Relaxed structures: LaAuO3

In LaAuO3, a fraction x of the Au atoms was replaced by Ag. Every composition used one cell of 10 atoms with 2 of these sites, and the atoms and the lattice relaxed.

LaAuO3 (Ama2), relaxed in r2SCAN (our DFT code):
{"group": "Ama2", "cell": {"a": 5.704, "b": 13.156, "c": 4.036}, "sites": [["Au", "4b", 0.25, 0.4206, 0.1575], ["La", "4b", 0.25, 0.1684, 0.9892], ["O", "4a", 0, 0, 0.8979], ["O", "8c", 0.006, 0.3293, 0.9759]]}

LaAuO3 (Ama2), relaxed in vdW-DF3-opt2 (Quantum ESPRESSO):
{"group": "Ama2", "cell": {"a": 5.724, "b": 13.13, "c": 4.021}, "sites": [["Au", "4b", 0.25, 0.4207, 0.1589], ["La", "4b", 0.25, 0.1686, 0.9857], ["O", "4a", 0, 0, 0.9071], ["O", "8c", 0.0047, 0.3289, 0.9724]]}

La2AgAuO6 (Pm), relaxed in PBEsol (our DFT code):
{"group": "Pm", "cell": {"a": 3.992, "b": 5.666, "c": 6.819, "beta": 106.96}, "sites": [["Ag", "1a", 0.5724, 0, 0.8441], ["Au", "1b", 0.7417, 0.5, 0.1585], ["La", "1a", 0.1582, 0, 0.3397], ["La", "1b", 0.8174, 0.5, 0.6634], ["O", "2c", 0.3042, 0.2447, 0.6569], ["O", "2c", 0.6458, 0.2555, 0.3404], ["O", "2c", 0.9016, 0.2497, 0.9999]]}

La2AgAuO6 (Pm), relaxed in LDA (VASP):
{"group": "Pm", "cell": {"a": 3.946, "b": 5.63, "c": 6.747, "beta": 106.95}, "sites": [["Ag", "1b", 0.2696, 0.5, 0.8442], ["Au", "1a", 0.4156, 0, 0.1577], ["La", "1a", 0.8459, 0, 0.664], ["La", "1b", 0.182, 0.5, 0.3393], ["O", "2c", 0.0949, 0.2511, 0.9996], ["O", "2c", 0.3551, 0.2557, 0.6582], ["O", "2c", 0.6971, 0.2445, 0.3396]]}

La2AgAuO6 (Pm), relaxed in vdW-DF3-opt2 (Quantum ESPRESSO):
{"group": "Pm", "cell": {"a": 4.007, "b": 5.723, "c": 6.861, "beta": 106.91}, "sites": [["Ag", "1a", 0.5719, 0, 0.8449], ["Au", "1b", 0.742, 0.5, 0.158], ["La", "1a", 0.1559, 0, 0.339], ["La", "1b", 0.8158, 0.5, 0.664], ["O", "2c", 0.302, 0.2448, 0.6565], ["O", "2c", 0.6443, 0.2552, 0.3408], ["O", "2c", 0.9073, 0.2495, 0.9998]]}

LaAgO3 (Ama2), relaxed in r2SCAN (our DFT code):
{"group": "Ama2", "cell": {"a": 5.7, "b": 13.132, "c": 4.011}, "sites": [["Ag", "4b", 0.25, 0.4223, 0.1534], ["La", "4b", 0.25, 0.1684, 0.9876], ["O", "4a", 0, 0, 0.8998], ["O", "8c", 0.0069, 0.3293, 0.9778]]}

LaAgO3 (Ama2), relaxed in LDA (VASP):
{"group": "Ama2", "cell": {"a": 5.618, "b": 12.883, "c": 3.936}, "sites": [["Ag", "4b", 0.25, 0.4224, 0.1557], ["La", "4b", 0.25, 0.1686, 0.987], ["O", "4a", 0, 0, 0.9045], ["O", "8c", 0.0065, 0.3297, 0.9746]]}
